Relaxed structures: Cu2CdGeSeTe3

In Cu2CdGeSeTe3, a fraction x of the Se atoms was replaced by S. Every composition used one cell of 16 atoms with 2 of these sites, and the atoms and the lattice relaxed.

Cu2CdGeSeTe3 (Cm), relaxed in PBEsol (GPAW):
{"group": "Cm", "cell": {"a": 8.521, "b": 8.531, "c": 7.191, "beta": 125.77}, "sites": [["Cd", "2a", 0.0156, 0.5, 0.5211], ["Cu", "4b", 0.0018, 0.2375, 0.9991], ["Ge", "2a", 0.4944, 0.5, 0.5164], ["Se", "2a", 0.4007, 0.5, 0.7803], ["Te", "2a", 0.3759, 0, 0.7919], ["Te", "4b", 0.3664, 0.2614, 0.2332]]}

Cu4Cd2Ge2SeSTe6 (Cm), relaxed in r2SCAN (VASP):
{"group": "Cm", "cell": {"a": 11.683, "b": 8.567, "c": 8.543, "beta": 90.83}, "sites": [["Cd", "2a", 0.2365, 0, 0.7627], ["Cd", "2a", 0.2381, 0.5, 0.255], ["Cu", "4b", 0.0082, 0.224, 0.0027], ["Cu", "4b", 0.4978, 0.2372, 0.5017], ["Ge", "2a", 0.239, 0, 0.2306], ["Ge", "2a", 0.2411, 0.5, 0.7364], ["S", "2a", 0.1142, 0, 0.017], ["Se", "2a", 0.1097, 0.5, 0.5126], ["Te", "2a", 0.1027, 0.5, 0.976], ["Te", "2a", 0.1041, 0, 0.4773], ["Te", "4b", 0.3819, 0.2368, 0.2455], ["Te", "4b", 0.3822, 0.2634, 0.7521]]}
